Relaxed structures: ZnO

A uniaxial stress strained ZnO along [001]. Positive strain is tensile. The atoms and the rest of the lattice relaxed, so that the only stress is the imposed one.

ZnO (P42/mnm), +0.8% uniaxial strain along [001], relaxed in r2SCAN (VASP):
{"group": "P4_2/mnm", "cell": {"a": 5.508, "c": 3.278}, "sites": [["O", "4g", 0.1839, 0.8161, 0], ["Zn", "4f", 0.1816, 0.1816, 0]]}

ZnO (P42/mnm), +0.8% uniaxial strain along [001], relaxed in PBEsol (Quantum ESPRESSO):
{"group": "P4_2/mnm", "cell": {"a": 5.493, "c": 3.271}, "sites": [["O", "4g", 0.183, 0.817, 0], ["Zn", "4f", 0.1829, 0.1829, 0]]}

ZnO (P42/mnm), +1.6% uniaxial strain along [001], relaxed in r2SCAN (VASP):
{"group": "P4_2/mnm", "cell": {"a": 5.487, "c": 3.304}, "sites": [["O", "4g", 0.1849, 0.8151, 0], ["Zn", "4f", 0.1823, 0.1823, 0]]}

ZnO (P42/mnm), +1.6% uniaxial strain along [001], relaxed in PBEsol (Quantum ESPRESSO):
{"group": "P4_2/mnm", "cell": {"a": 5.471, "c": 3.297}, "sites": [["O", "4g", 0.184, 0.816, 0], ["Zn", "4f", 0.1836, 0.1836, 0]]}

ZnO (P42/mnm), +2.4% uniaxial strain along [001], relaxed in r2SCAN (VASP):
{"group": "P4_2/mnm", "cell": {"a": 5.463, "c": 3.33}, "sites": [["O", "4g", 0.1859, 0.8141, 0], ["Zn", "4f", 0.1833, 0.1833, 0]]}

ZnO (P42/mnm), +2.4% uniaxial strain along [001], relaxed in PBEsol (Quantum ESPRESSO):
{"group": "P4_2/mnm", "cell": {"a": 5.449, "c": 3.323}, "sites": [["O", "4g", 0.1851, 0.8149, 0], ["Zn", "4f", 0.1843, 0.1843, 0]]}

ZnO (P42/mnm), +2.4% uniaxial strain along [001], other dimensions held, relaxed in r2SCAN (VASP):
{"group": "P4_2/mnm", "cell": {"a": 5.529, "c": 3.33}, "sites": [["O", "4g", 0.1849, 0.8151, 0], ["Zn", "4f", 0.1821, 0.1821, 0]]}

ZnO (P42/mnm), +2.4% uniaxial strain along [001], other dimensions held, relaxed in PBEsol (Quantum ESPRESSO):
{"group": "P4_2/mnm", "cell": {"a": 5.514, "c": 3.323}, "sites": [["O", "4g", 0.1839, 0.8161, 0], ["Zn", "4f", 0.1834, 0.1834, 0]]}
